Relaxed structures: RbKCl2

Films of RbKCl2 with (11-20) faces were cut to different thicknesses. Each has the bulk's composition, and bare surfaces. Indices refer to the conventional cell of the ordered crystal (R-3m). On the cubic axes of the simpler crystal in which K and Rb aren't told apart, (11-20) is of the type {110}. The in-plane lattice was held at the bulk's, and all atoms relaxed.

RbKCl2 (R-3m), relaxed in PBEsol (Quantum ESPRESSO):
{"group": "R-3m", "cell": {"a": 4.509, "c": 22.15}, "sites": [["Cl", "6c", 0, 0, 0.2541], ["K", "3a", 0, 0, 0], ["Rb", "3b", 0, 0, 0.5]]}

The (11-20) surface of RbKCl2 (R-3m), 4.5 Å film, relaxed in PBEsol (Quantum ESPRESSO):
8
Lattice="7.8282 0.0005 0 -2.5979 7.3655 0 0 0 15.2591" pbc="T T F"
Rb 3.914 0 6.533
Cl 1.245 1.917 6.586
Cl 3.986 5.449 6.586
K -1.299 3.683 6.807
K 0 0 8.452
Cl 5.285 1.766 8.673
Rb 2.615 3.683 8.726
Cl -0.054 5.599 8.673

The (11-20) surface of RbKCl2 (R-3m), 6.8 Å film, relaxed in PBEsol (Quantum ESPRESSO):
12
Lattice="7.8282 0.0005 0 -2.5979 7.3655 0 0 0 17.5181" pbc="T T F"
Rb 3.914 0 6.501
Cl 1.189 1.849 6.558
Cl 4.041 5.517 6.558
K -1.299 3.683 6.698
K 0 0 8.759
Cl 5.264 1.811 8.759
Rb 2.615 3.683 8.759
Cl -0.033 5.555 8.759
K -1.299 3.683 10.82
Rb 3.914 0 11.017
Cl 1.189 1.849 10.96
Cl 4.041 5.517 10.96

The (11-20) surface of RbKCl2 (R-3m), 9.0 Å film, relaxed in PBEsol (Quantum ESPRESSO):
16
Lattice="7.8282 0.0005 0 -2.5979 7.3655 0 0 0 19.7772" pbc="T T F"
Rb 3.914 0 6.526
Cl 1.202 1.843 6.559
Cl 4.028 5.523 6.559
K -1.299 3.683 6.712
K 0 0 8.678
Cl 5.289 1.831 8.725
Rb 2.615 3.683 8.697
Cl -0.058 5.535 8.725
Rb 3.914 0 11.08
Cl 1.24 1.852 11.052
K -1.299 3.683 11.099
Cl 3.99 5.514 11.052
K 0 0 13.065
Cl 5.327 1.84 13.218
Cl -0.097 5.526 13.218
Rb 2.615 3.683 13.251

The (11-20) surface of RbKCl2 (R-3m), 11.3 Å film, relaxed in PBEsol (Quantum ESPRESSO):
20
Lattice="7.8282 0.0005 0 -2.5979 7.3655 0 0 0 22.0363" pbc="T T F"
Rb 3.914 0 6.519
Cl 1.204 1.846 6.56
Cl 4.026 5.52 6.56
K -1.299 3.683 6.699
K 0 0 8.703
Cl 5.284 1.839 8.729
Rb 2.615 3.683 8.722
Cl -0.053 5.527 8.729
Rb 3.914 0 11.018
Cl 1.203 1.816 11.018
K -1.299 3.683 11.018
Cl 4.028 5.55 11.018
K 0 0 13.333
Cl 5.284 1.839 13.307
Rb 2.615 3.683 13.314
Cl -0.053 5.527 13.307
K -1.299 3.683 15.338
Rb 3.914 0 15.517
Cl 1.204 1.846 15.476
Cl 4.026 5.52 15.476
